Relaxed structures: CoAl

Biaxial strain was applied to CoAl in the (010) plane. Positive strain is tensile. Indices refer to the conventional cell of the ordered crystal (C2/m). The atoms and the rest of the lattice relaxed, so that the only stress is the imposed one.

CoAl (C2/m), -2% biaxial strain in the (010) plane, spin-polarized, relaxed in PBE (GPAW):
{"group": "C2/m", "cell": {"a": 8.305, "b": 3.917, "c": 4.856, "beta": 115.93}, "sites": [["Al", "2a", 0, 0, 0], ["Al", "4i", 0.1527, 0.5, 0.7848], ["Co", "2c", 0, 0, 0.5], ["Co", "4i", 0.1645, 0.5, 0.2963]]}

CoAl (C2/m), -1% biaxial strain in the (010) plane, spin-polarized, relaxed in PBE (GPAW):
{"group": "C2/m", "cell": {"a": 8.39, "b": 3.89, "c": 4.906, "beta": 115.93}, "sites": [["Al", "2a", 0, 0, 0], ["Al", "4i", 0.1532, 0.5, 0.7848], ["Co", "2c", 0, 0, 0.5], ["Co", "4i", 0.1642, 0.5, 0.2961]]}

CoAl (C2/m), +1% biaxial strain in the (010) plane, spin-polarized, relaxed in PBE (GPAW):
{"group": "C2/m", "cell": {"a": 8.559, "b": 3.833, "c": 5.005, "beta": 115.93}, "sites": [["Al", "2a", 0, 0, 0], ["Al", "4i", 0.1543, 0.5, 0.7849], ["Co", "2c", 0, 0, 0.5], ["Co", "4i", 0.1637, 0.5, 0.2961]]}

CoAl (C2/m), +2% biaxial strain in the (010) plane, spin-polarized, relaxed in PBE (GPAW):
{"group": "C2/m", "cell": {"a": 8.644, "b": 3.804, "c": 5.054, "beta": 115.93}, "sites": [["Al", "2a", 0, 0, 0], ["Al", "4i", 0.155, 0.5, 0.7849], ["Co", "2c", 0, 0, 0.5], ["Co", "4i", 0.1635, 0.5, 0.296]]}

CoAl (C2/m), +2% biaxial strain in the (010) plane, other dimensions held, spin-polarized, relaxed in PBE (GPAW):
{"group": "C2/m", "cell": {"a": 8.644, "b": 3.862, "c": 5.054, "beta": 115.93}, "sites": [["Al", "2a", 0, 0, 0], ["Al", "4i", 0.1541, 0.5, 0.7835], ["Co", "2c", 0, 0, 0.5], ["Co", "4i", 0.1633, 0.5, 0.2949]]}
